AuScO2 (R-3m)

This crystal was built from AuSbO2 (C2/m; itself made from FeO by substitution) by replacing Sb by As, then replacing As by Sc.

We optimised the atoms and lattice with plane-wave PBEsol in VASP, keeping the symmetry. For comparison we relaxed it with the machine-learned potential PET-OMAD-S.

Computing times, on virtual CPUs of a shared server
Method | k-points | One run
PBEsol (VASP) | 12×12×12 | 1.7 min on 1 CPU
PET-OMAD-S | n/a | under 1 s on 1 CPU
One run is the wall time to compute the 4-atom cell from scratch, at fixed geometry with those k-points, plus any analysis of its bands, orbitals and charges, which differs between methods.

Property | PBEsol | PET-OMAD-S
Band gap (eV) | 1.82 | n/a
Formation energy (eV/atom) | −2.283 | n/a
Volume per atom (Å³) | 13.60 | 13.54
Bulk modulus (GPa) | n/a | 149
Harmonic-mean hole mass (m_e) | 0.35 | n/a

In PBEsol the gap is direct; the valence edge is mainly Au d; the conduction edge is mainly Sc d and Au p.

At 0 K, PET-OMAD-S finds no imaginary vibration in a supercell of 16 atoms.

The crystal is trigonal, R-3m (No. 166, hexagonal axes), with a = 3.221 Å, c = 18.159 Å. Its sites are O 6c (0, 0, 0.1117); Sc 3b (0, 0, 1/2); Au 3a (0, 0, 0). Sc has 6 O at 2.11 Å.